Relaxed structures: Ga2Al3BAs6

One point defect at a time was put into Ga2Al3BAs6: B vacancy; Al interstitial; Ga interstitial. The perfect cell has 72 atoms. Its lattice was held, and the atoms relaxed.

A neutral B vacancy in Ga2Al3BAs6 (Cm), 72-atom cell, relaxed in r2SCAN:
71
Lattice="0 -11.7147 0 -10.201 -5.8573 0.0353 4.5782 0 -12.8066" pbc="T T T"
Al -2.296 -11.66 -12.751
Al -2.267 -7.81 -12.758
Al -2.296 -3.96 -12.751
B 4.538 -3.822 -12.792
B 4.538 -0.083 -12.792
As -5.667 -9.759 -10.603
As -5.667 -5.861 -10.603
As -5.645 -13.667 -10.545
As 1.19 -9.755 -10.419
As 1.19 -5.864 -10.419
As 1.148 -1.952 -10.415
As -2.204 -11.722 -10.335
As -2.183 -7.81 -10.341
As -2.204 -3.898 -10.335
Ga -3.422 -9.759 -9.658
Ga -3.422 -5.861 -9.658
Al -6.739 -15.58 -9.554
Ga -3.443 -13.667 -9.6
Al -6.739 -11.754 -9.554
Al 3.429 -1.952 -9.63
Ga 0.083 -11.701 -9.535
Ga 0.102 -7.81 -9.524
Ga 0.083 -3.919 -9.535
As -3.373 -13.667 -7.168
As -3.403 -9.768 -7.227
As -3.403 -5.852 -7.227
As 0.258 -11.713 -7.101
As -6.968 -7.81 -7.076
As 0.242 -7.81 -7.087
As 0.258 -3.907 -7.101
As -6.978 -15.631 -7.026
As -6.978 -11.703 -7.026
Al -4.585 -15.62 -6.359
Al -4.585 -11.715 -6.359
B 2.254 -11.725 -6.395
Al -1.063 -9.767 -6.416
Al -4.581 -7.81 -6.389
B 2.223 -7.81 -6.351
Al -1.063 -5.852 -6.416
B 2.254 -3.894 -6.395
Al -1.032 -1.952 -6.403
As -7.987 -13.667 -4.156
As -7.938 -9.734 -4.23
As -7.938 -5.886 -4.23
As -1.16 -9.757 -4.01
As -4.495 -7.81 -3.972
As -1.16 -5.862 -4.01
As -1.131 -1.952 -3.995
As -4.498 -11.722 -3.936
As -4.498 -3.898 -3.936
Ga -5.735 -13.667 -3.236
Ga -5.703 -9.757 -3.236
Al 1.118 -9.831 -3.233
Ga -5.703 -5.863 -3.236
Al 1.118 -5.788 -3.233
Al 1.14 -1.952 -3.206
Ga -2.219 -11.715 -3.105
Ga -2.238 -7.81 -3.067
Ga -2.219 -3.904 -3.105
As -5.77 -13.667 -0.808
As -5.631 -9.739 -0.81
As -5.631 -5.88 -0.81
As -9.186 -16.017 -0.73
As -2.052 -11.736 -0.678
As -9.186 -11.317 -0.73
As -1.853 -7.81 -0.687
As -2.052 -3.884 -0.678
As -9.251 -7.81 -0.64
Al -3.406 -13.667 -0.017
Al -3.256 -9.689 -0.031
Al -3.256 -5.93 -0.031

A neutral B vacancy in Ga2Al3BAs6 (Cm), 72-atom cell, relaxed in PBEsol:
71
Lattice="0 -11.6791 0 -10.1874 -5.8396 0.0383 4.5759 0 -12.7951" pbc="T T T"
B 4.539 -3.799 -12.786
B 4.539 -0.094 -12.786
Al -2.31 -11.617 -12.747
Al -2.272 -7.786 -12.747
Al -2.31 -3.956 -12.747
As -5.64 -13.626 -10.627
As -5.664 -9.734 -10.605
As -5.664 -5.838 -10.605
As 1.199 -9.722 -10.422
As 1.199 -5.85 -10.422
As 1.152 -1.947 -10.409
As -2.197 -11.69 -10.326
As -2.173 -7.786 -10.327
As -2.197 -3.882 -10.326
Ga -3.425 -9.73 -9.659
Ga -3.425 -5.842 -9.659
Ga -3.463 -13.626 -9.604
Al 3.433 -1.947 -9.61
Al -6.716 -15.513 -9.537
Al -6.716 -11.738 -9.537
Ga 0.087 -11.662 -9.525
Ga 0.109 -7.786 -9.511
Ga 0.087 -3.91 -9.525
As -3.372 -13.626 -7.176
As -3.403 -9.74 -7.229
As -3.403 -5.833 -7.229
As 0.273 -11.674 -7.091
As -6.968 -7.786 -7.052
As 0.257 -7.786 -7.077
As 0.273 -3.898 -7.091
As -6.981 -15.581 -7.009
As -6.981 -11.671 -7.009
B 2.258 -11.69 -6.391
Al -1.065 -9.736 -6.412
Al -4.575 -7.786 -6.371
Al -1.065 -5.836 -6.412
B 2.258 -3.882 -6.391
Al -1.033 -1.947 -6.406
Al -4.584 -15.57 -6.346
Al -4.584 -11.681 -6.346
B 2.227 -7.786 -6.345
As -7.981 -13.626 -4.164
As -7.927 -9.704 -4.234
As -7.927 -5.868 -4.234
As -1.157 -9.721 -4.002
As -4.469 -7.786 -3.951
As -1.157 -5.851 -4.002
As -1.127 -1.947 -3.994
As -4.484 -11.686 -3.923
As -4.484 -3.886 -3.923
Ga -5.736 -13.626 -3.238
Al 1.124 -9.804 -3.211
Ga -5.701 -9.725 -3.233
Ga -5.701 -5.847 -3.233
Al 1.124 -5.768 -3.211
Ga -2.209 -11.678 -3.091
Al -9.045 -7.786 -3.15
Ga -2.209 -3.894 -3.091
Ga -2.225 -7.786 -3.015
As -5.78 -13.626 -0.811
As -5.616 -9.707 -0.809
As -5.616 -5.866 -0.809
As -9.224 -15.92 -0.698
As -2.042 -11.698 -0.666
As -9.224 -11.331 -0.698
As -2.042 -3.874 -0.666
As -9.259 -7.786 -0.619
As -1.71 -7.786 -0.64
Al -3.232 -9.627 -0.052
Al -3.232 -5.945 -0.052
Al -3.419 -13.626 -0.027

A neutral Al interstitial in Ga2Al3BAs6 (Cm), 72-atom cell, spin-polarized, relaxed in r2SCAN:
73
Lattice="0 -11.7147 0 -10.201 -5.8573 0.0353 4.5782 0 -12.8066" pbc="T T T"
Al -2.199 -15.406 -12.77
Al -2.276 -11.665 -12.767
Al 1.323 -9.774 -12.792
B 4.514 -7.516 -12.768
Al -2.342 -7.876 -12.745
B 4.485 -4.029 -12.737
B 4.492 -0.559 -12.58
As -5.671 -13.646 -10.609
As -5.691 -9.809 -10.561
As -5.682 -5.993 -10.501
As -2.195 -11.707 -10.353
As 1.165 -9.772 -10.399
As 1.118 -5.856 -10.406
As -2.244 -3.898 -10.36
As 1.147 -1.969 -10.39
As -2.198 -7.826 -10.34
Al 3.454 -9.793 -9.666
Ga -3.432 -13.643 -9.642
Ga -3.435 -9.771 -9.637
Ga -3.422 -5.884 -9.636
Al 3.397 -5.871 -9.596
Ga 0.077 -11.722 -9.518
Ga 0.076 -7.821 -9.514
Ga 0.038 -3.906 -9.507
Al 3.394 -2.034 -9.529
As -3.39 -13.647 -7.213
As -3.374 -9.741 -7.211
As -3.381 -5.846 -7.211
As -6.937 -15.602 -7.1
As -6.957 -11.67 -7.06
As 0.261 -11.703 -7.097
As 0.274 -7.79 -7.093
As 0.245 -3.89 -7.074
As -6.97 -7.838 -7.012
Al -4.569 -15.607 -6.375
Al -4.562 -11.687 -6.369
B 2.267 -11.719 -6.426
Al -1.03 -9.745 -6.397
Al -4.57 -7.797 -6.356
B 2.291 -7.731 -6.44
Al -1.045 -5.85 -6.402
Al -1.049 -1.932 -6.399
B 2.24 -3.878 -6.344
As -7.898 -13.572 -4.299
As -7.96 -5.823 -4.256
As -7.962 -9.716 -4.154
As -4.45 -11.67 -3.95
As -1.127 -9.744 -3.982
As -1.126 -5.846 -3.996
As -4.482 -3.888 -3.95
As -1.125 -1.953 -3.988
As -4.488 -7.778 -3.935
Al 1.199 -9.634 -3.377
Ga -5.675 -13.625 -3.276
Ga -5.736 -5.826 -3.27
Ga -5.701 -9.738 -3.24
Al 1.14 -5.828 -3.195
Ga -2.177 -11.719 -3.083
Ga -2.213 -7.785 -3.099
Al -9.074 -7.747 -3.103
Ga -2.214 -3.903 -3.091
Al -9.167 -16.976 -0.967
As -8.923 -14.639 -0.955
As -5.563 -13.545 -0.846
As -5.618 -9.737 -0.811
As -5.887 -5.821 -0.832
As -2.06 -7.749 -0.672
As -2.095 -3.95 -0.662
As -1.973 -11.77 -0.644
As -9.297 -11.594 -0.602
As -9.351 -8.128 -0.538
Al -3.476 -5.858 -0.007
Al -3.301 -1.946 0.012

A neutral Al interstitial in Ga2Al3BAs6 (Cm), 72-atom cell, spin-polarized, relaxed in PBEsol:
73
Lattice="0 -11.6791 0 -10.1874 -5.8396 0.0383 4.5759 0 -12.7951" pbc="T T T"
Al -2.29 -11.632 -12.759
Al -2.183 -15.304 -12.728
Al -2.356 -7.868 -12.731
B 4.495 -7.496 -12.75
B 4.455 -4.015 -12.713
B -5.653 -6.364 -12.564
As -5.671 -13.605 -10.608
As -5.692 -9.776 -10.557
As -5.663 -5.971 -10.519
As 1.163 -9.746 -10.391
As 1.109 -5.837 -10.401
As 1.147 -1.959 -10.385
As -2.192 -11.673 -10.343
As -2.187 -7.805 -10.327
As -2.235 -3.885 -10.327
Al -6.733 -15.607 -9.618
Ga -3.439 -13.598 -9.633
Ga -3.438 -9.741 -9.635
Ga -3.42 -5.871 -9.629
Al 3.389 -5.855 -9.58
Ga 0.074 -11.687 -9.503
Ga 0.081 -7.801 -9.496
Ga 0.046 -3.892 -9.485
Al 3.394 -2.021 -9.516
As -3.394 -13.607 -7.208
As -3.373 -9.71 -7.211
As -3.376 -5.831 -7.207
As -6.942 -15.562 -7.083
As 0.269 -11.669 -7.089
As 0.288 -7.773 -7.08
As 0.259 -3.88 -7.058
As -6.962 -11.638 -7.038
As -6.972 -7.816 -6.992
Al -4.569 -15.564 -6.361
B 2.266 -11.688 -6.437
Al -4.562 -11.65 -6.356
Al -1.032 -9.717 -6.39
B 2.295 -7.724 -6.441
Al -1.041 -5.837 -6.397
Al -1.051 -1.928 -6.396
Al -4.569 -7.773 -6.34
B 2.241 -3.877 -6.337
As -7.891 -13.552 -4.306
As -7.958 -5.821 -4.278
As -7.959 -9.705 -4.157
As -1.133 -9.72 -3.975
As -1.12 -5.837 -3.99
As -1.117 -1.954 -3.984
As -4.434 -11.639 -3.937
As -4.482 -7.758 -3.916
As -4.465 -3.883 -3.936
Al 1.194 -9.631 -3.365
Ga -5.675 -13.59 -3.286
Ga -5.746 -5.809 -3.282
Ga -5.704 -9.717 -3.242
Al -9.042 -11.68 -3.133
Ga -2.164 -11.692 -3.067
Ga -2.21 -7.765 -3.083
Al -9.05 -7.734 -3.089
Ga -2.2 -3.898 -3.076
Al -8.949 -16.935 -0.953
As -8.883 -14.515 -0.974
As -5.532 -13.477 -0.862
As -5.61 -9.711 -0.816
As -5.958 -5.787 -0.846
As -2.063 -7.712 -0.66
As -2.101 -3.935 -0.65
As -1.913 -11.706 -0.642
As -9.311 -11.553 -0.582
As -9.357 -8.114 -0.535
Al -3.248 -9.744 0.009
Al -3.513 -5.833 -0.015
Al -3.27 -1.907 0.006

A neutral Ga interstitial in Ga2Al3BAs6 (Cm), 72-atom cell, spin-polarized, relaxed in r2SCAN:
73
Lattice="0 -11.7147 0 -10.201 -5.8573 0.0353 4.5782 0 -12.8066" pbc="T T T"
B 4.521 -11.399 -12.786
B 4.499 -7.902 -12.771
B 4.479 -4.456 -12.657
As -5.682 -13.705 -10.594
As -5.675 -9.884 -10.566
As -5.667 -5.824 -10.633
As -2.191 -11.732 -10.378
As 1.125 -9.76 -10.44
As -2.238 -7.802 -10.392
As 1.151 -5.875 -10.418
As -2.189 -3.897 -10.386
As 1.168 -1.961 -10.431
Ga -3.426 -13.674 -9.67
Ga -3.416 -9.79 -9.679
Ga -3.426 -5.832 -9.674
Al 3.457 -1.978 -9.702
Al 3.4 -9.767 -9.626
Al 3.405 -5.929 -9.572
Ga 0.081 -11.723 -9.546
Ga 0.043 -7.815 -9.538
Ga 0.082 -3.912 -9.548
As -3.378 -9.756 -7.251
As -3.367 -13.651 -7.244
As -3.386 -5.841 -7.248
As -6.954 -15.582 -7.091
As -6.961 -11.745 -7.051
As 0.277 -11.703 -7.125
As -6.932 -7.802 -7.133
As 0.25 -7.802 -7.107
As 0.267 -3.9 -7.127
B 2.294 -11.65 -6.47
B 2.273 -3.923 -6.454
Al -4.56 -15.596 -6.406
Al -4.562 -11.706 -6.39
Al -1.042 -9.762 -6.436
Al -4.563 -7.802 -6.41
B 2.246 -7.795 -6.383
Al -1.045 -5.844 -6.435
Al -1.025 -1.942 -6.425
As -7.946 -9.748 -4.287
As -7.902 -5.79 -4.327
As -7.955 -13.639 -4.196
As -4.477 -11.69 -3.969
As -1.12 -9.757 -4.029
As -4.476 -7.799 -3.985
As -1.124 -5.863 -4.025
As -4.456 -3.869 -3.988
As -1.124 -1.944 -4.01
Al 1.202 -1.864 -3.39
Ga -5.697 -13.647 -3.276
Ga -5.723 -9.739 -3.298
Ga -5.676 -5.826 -3.31
Al 1.146 -9.749 -3.227
Al 1.13 -5.819 -3.189
Ga -2.204 -11.696 -3.128
Ga -2.209 -7.813 -3.125
Ga -2.187 -3.918 -3.126
Ga -9.313 -9.052 -1.017
As -8.888 -6.744 -0.99
As -5.853 -9.721 -0.862
As -5.567 -5.74 -0.879
As -5.617 -13.636 -0.847
As -2.048 -11.651 -0.7
As -2.082 -7.852 -0.695
As -2.009 -3.97 -0.685
As -9.292 -15.474 -0.631
As -9.333 -12.015 -0.593
Al -6.848 -15.565 0.006
Al -6.908 -11.762 0.021
Al -3.464 -9.761 -0.043
Al -6.776 -7.611 0.004
Al -3.314 -5.87 -0.015
Al -3.259 -1.956 -0.018

A neutral Ga interstitial in Ga2Al3BAs6 (Cm), 72-atom cell, spin-polarized, relaxed in PBEsol:
73
Lattice="0 -11.6791 0 -10.1874 -5.8396 0.0383 4.5759 0 -12.7951" pbc="T T T"
B 4.499 -11.36 -12.768
B 4.471 -7.868 -12.745
B 4.51 -4.414 -12.658
As -5.681 -13.658 -10.589
As -5.658 -9.849 -10.57
As -5.665 -5.805 -10.632
As -2.179 -11.7 -10.365
As 1.119 -9.729 -10.435
As -2.232 -7.779 -10.369
As 1.151 -5.853 -10.412
As -2.184 -3.888 -10.376
As 1.166 -1.957 -10.423
Ga -3.427 -13.634 -9.669
Ga -3.411 -9.765 -9.67
Ga -3.431 -5.814 -9.669
Al 3.457 -1.973 -9.69
Al 3.394 -9.736 -9.609
Al 3.403 -5.906 -9.556
Ga 0.087 -11.689 -9.527
Ga 0.047 -7.789 -9.519
Ga 0.08 -3.9 -9.533
As -3.365 -13.61 -7.245
As -3.373 -9.729 -7.246
As -3.388 -5.826 -7.245
As -6.958 -15.537 -7.069
As 0.293 -11.673 -7.111
As -6.935 -7.785 -7.115
As 0.263 -7.78 -7.093
As 0.278 -3.89 -7.118
As -6.963 -11.713 -7.029
B 2.3 -11.629 -6.471
B 2.275 -3.915 -6.463
Al -4.557 -15.549 -6.392
Al -4.56 -11.673 -6.375
Al -1.037 -9.737 -6.43
Al -4.561 -7.783 -6.396
B 2.247 -7.78 -6.375
Al -1.047 -5.828 -6.433
Al -1.025 -1.939 -6.421
As -7.937 -9.732 -4.308
As -7.89 -5.785 -4.334
As -7.952 -13.612 -4.196
As -4.468 -11.661 -3.954
As -1.112 -9.736 -4.022
As -4.457 -7.782 -3.972
As -1.115 -5.852 -4.022
As -4.44 -3.862 -3.974
As -1.126 -1.945 -4.004
Al 1.203 -1.878 -3.391
Ga -5.699 -13.613 -3.277
Ga -5.724 -9.712 -3.308
Ga -5.672 -5.815 -3.316
Al -9.035 -15.585 -3.163
Ga -2.198 -11.666 -3.113
Al -9.047 -11.644 -3.138
Ga -2.194 -7.796 -3.11
Ga -2.173 -3.915 -3.11
Ga -9.157 -9.027 -1.018
As -8.859 -6.635 -1.016
As -5.61 -13.602 -0.85
As -5.897 -9.687 -0.877
As -5.551 -5.713 -0.889
As -2.051 -11.602 -0.69
As -2.085 -7.824 -0.684
As -1.955 -3.934 -0.679
As -9.304 -15.413 -0.611
As -9.334 -11.981 -0.584
Al -3.496 -9.724 -0.051
Al -6.858 -15.525 0.003
Al -6.911 -11.739 0.023
Al -6.778 -7.566 0.018
Al -3.294 -5.826 -0.021
Al -3.253 -1.948 -0.022
